Crystal record: Au6ZnCu2 (P-1)

This crystal was built from Au2Cu (C2/m) by replacing 33.3% of the Cu by Zn in an ordered pattern.

Method
Structure relaxed by PBEsol in our DFT code. Relaxed separately: the hybrid HSE06 (our DFT code), the machine-learned potential PET-MAD-S 1.6 and r2SCAN (our DFT code).

Computing times, on virtual CPUs of a shared AMD EPYC server
Method | k-points | One run
PBEsol (our DFT code) | 9×6×5 | 1.8 min on 1 CPU
r2SCAN (our DFT code) | 9×6×5 | 1.7 min on 1 CPU
HSE06 (our DFT code) | 9×6×5 | 95 s on 8 CPUs
PET-MAD-S 1.6 | n/a | under 1 s on 1 CPU
One run is the wall time to compute the 9-atom cell from scratch, at fixed geometry with those k-points, plus any analysis of its bands, orbitals and charges, which differs between methods.

The relaxed crystal lies within 0.1 Å of the higher symmetry Fmmm. In a test of crystals so near a higher symmetry, about one in twenty had stopped over 1 meV per atom short of its minimum. PBEsol: This metal's shear constants change too much with the k-mesh or smearing to give. HSE06 tends to make a metal's bands too wide and its moments too large, so a GGA is often nearer to measurement. The density of states is a broadened average over interpolated bands, and can be 20% or more from the value at the Fermi level itself.

Structure
The crystal is triclinic (P-1). Its primitive cell in fractional coordinates:
a, b, c = 4.029, 6.085, 6.309 Å; α, β, γ = 83.87°, 108.44°, 109.07°
Zn 0.6667 0 0.8333
Cu 0.9975 0.9999 0.4954
Cu 0.3358 0.0001 0.1713
Au 0.3209 0.3099 0.833
Au 0.6548 0.3117 0.4992
Au 0.9887 0.312 0.1667
Au 0.6786 0.6883 0.1675
Au 0.0124 0.6901 0.8337
Au 0.3446 0.688 0.5

Stability
At 0 K, PBEsol finds no imaginary vibration at the zone centre.

Properties
Formation energy (eV/atom): PBEsol gives −0.095, HSE06 gives −0.114, PET-MAD-S 1.6 gives −0.091, r2SCAN gives −0.098
Volume per atom (Å³): PBEsol gives 15.41, HSE06 gives 15.99, PET-MAD-S 1.6 gives 15.95, r2SCAN gives 15.81
Bulk modulus (GPa): PBEsol gives 164, PET-MAD-S 1.6 gives 121, r2SCAN gives 147
Density of states within 0.4 eV of E_F (states/eV per atom): PBEsol gives 0.29, HSE06 gives 0.24, r2SCAN gives 0.28

It has no band gap in PBEsol. It has none in HSE06 either. Local-orbital LDA in the program SIESTA has no result, as its relaxation didn't settle in 14 steps.